Computed properties of Ru2PtAgAl6 (Amm2)

This crystal was modelled from Ru2NiAgAl6 (Amm2; itself made from Ru2Al3 by substitution) by replacing Ni by Pt.

How was it computed?
We optimised the atoms and lattice with plane-wave r2SCAN, keeping the symmetry. For comparison we relaxed it with the hybrid HSE06 and the machine-learned potential PET-OMat-S.

Computing times, on virtual CPUs of a shared AMD EPYC server
Method | k-points | One run
r2SCAN | 7×8×8 | 2.1 min on 1 CPU
r2SCAN+rVV10 | 7×8×8 | 2.2 min on 2 CPUs
HSE06 | 7×8×8 | 71 s on 8 CPUs
HISS | 7×8×8 | 71 s on 8 CPUs
PET-OMat-S | n/a | under 1 s on 1 CPU
One run is the wall time to compute the 10-atom cell from scratch, at fixed geometry with those k-points, plus any analysis of its bands, orbitals and charges, which differs between methods.

HSE06 tends to make a metal's bands too wide and its moments too large, so a GGA is often nearer to measurement. The density of states is a broadened average over interpolated bands, and can be 20% or more from the value at the Fermi level itself.

Where are the atoms?
The crystal is orthorhombic (Amm2). Its primitive cell in POSCAR format:
Ru2PtAgAl6
1.0
4.4787 0 0
0 2.2393 7.1144
0 -2.2393 7.1144
Al Pt Ru Ag
6 1 2 1
Direct
0 0.006 0.006
0 0.1937 0.1937
0 0.7998 0.7998
0.5 0.5052 0.5052
0.5 0.6909 0.6909
0.5 0.3 0.3
0 0.3924 0.3924
0 0.6066 0.6066
0.5 0.107 0.107
0.5 0.8983 0.8983

What does the calculation predict?
Property | Method and value
Formation energy (eV/atom) | r2SCAN gives −0.630, HSE06 gives −0.722, PET-OMat-S gives −0.568
Volume per atom (Å³) | r2SCAN gives 14.27, HSE06 gives 14.22, PET-OMat-S gives 14.60
Density of states at E_F (states/eV per atom) | r2SCAN gives 0.13, HSE06 gives 0.11

It has no band gap in r2SCAN. It has none in HSE06 or HISS either.

What is known of its stability?
At 0 K, PET-OMat-S finds a vibration that is very soft or unstable.